Monoclinic BaSrH2Br4 from first principles

This crystal was derived from BaHBr2 (Pm) by replacing 50% of the Ba by Sr in an ordered pattern.

Method
r2SCAN: meta-GGA DFT (VASP), gave the structure
HSE06: hybrid DFT (Quantum ESPRESSO), at the r2SCAN geometry
PBEsol: plane-wave DFT (GPAW), relaxed for itself

Computing times, on virtual CPUs of a shared Intel Xeon server
Method | k-points | One run
r2SCAN (VASP) | 5×5×3 | not given
r2SCAN (GPAW) | 5×5×3 | 2.7 min on 2 CPUs
PBEsol (GPAW) | 5×5×3 | 66 s on 2 CPUs
rSCAN (GPAW) | 5×5×3 | 4.1 min on 2 CPUs
DD-PBE0 (VASP) | 3×3×2 | not given
HSE06 (Quantum ESPRESSO) | 3×3×2 | not given
RPA@r2SCAN (VASP) | n/a | not given
One run is the wall time to compute the 8-atom cell from scratch, at fixed geometry with those k-points, plus any analysis of its bands, orbitals and charges, which differs between methods. One run of DD-PBE0 (VASP) leaves out the run for its permittivity. The RPA's time for a cell covers about twenty starts of its program, on the primitive cell and several k-meshes, which count as one run.

The formation energy's elemental references include the Br2 molecule.

Properties
Band gap (eV): r2SCAN gives 5.32, HSE06 gives 5.83, PBEsol gives 4.64
Formation energy (eV/atom): r2SCAN gives −1.937, PBEsol gives −1.749
Volume per atom (Å³): r2SCAN gives 28.47, PBEsol gives 27.16
Bulk modulus (GPa): r2SCAN gives 21, PBEsol gives 21
Harmonic-mean electron mass (m_e): r2SCAN gives 0.724, PBEsol gives 0.679
Harmonic-mean hole mass (m_e): r2SCAN gives 3.24, PBEsol gives 3.03

In r2SCAN the gap is direct; the valence edge is mainly Br p.

Stability
At 0 K, PBEsol finds no imaginary vibration at the zone centre. The RPA's numerical error is about 5 meV per atom in a crystal with a clear gap and 15 in one without, or at times three times that, so it doesn't resolve smaller differences. In RPA@r2SCAN (VASP), at the r2SCAN geometry, this crystal's formation energy from the elements is −1.929 eV/atom, and its energy of mixing from BaHBr2 and SrHBr2 in the Pm structure is −1.7 meV/atom.

Structure
The crystal is monoclinic (Pm). Its primitive cell in POSCAR format:
BaSrH2Br4
1.0
5.9891 0 -0.0412
0 4.8619 0
-2.5443 0 7.8402
H Br Sr Ba
2 4 1 1
Direct
0.9923 0 0.4576
0.0329 0 0.5532
0.5717 0 0.6703
0.5652 0 0.1551
0.1135 0.5 0.8062
0.1021 0.5 0.2644
0.001 0 0.9986
0.683 0.5 0.4493

Sr has 7 Br at 3.09 to 3.26 Å.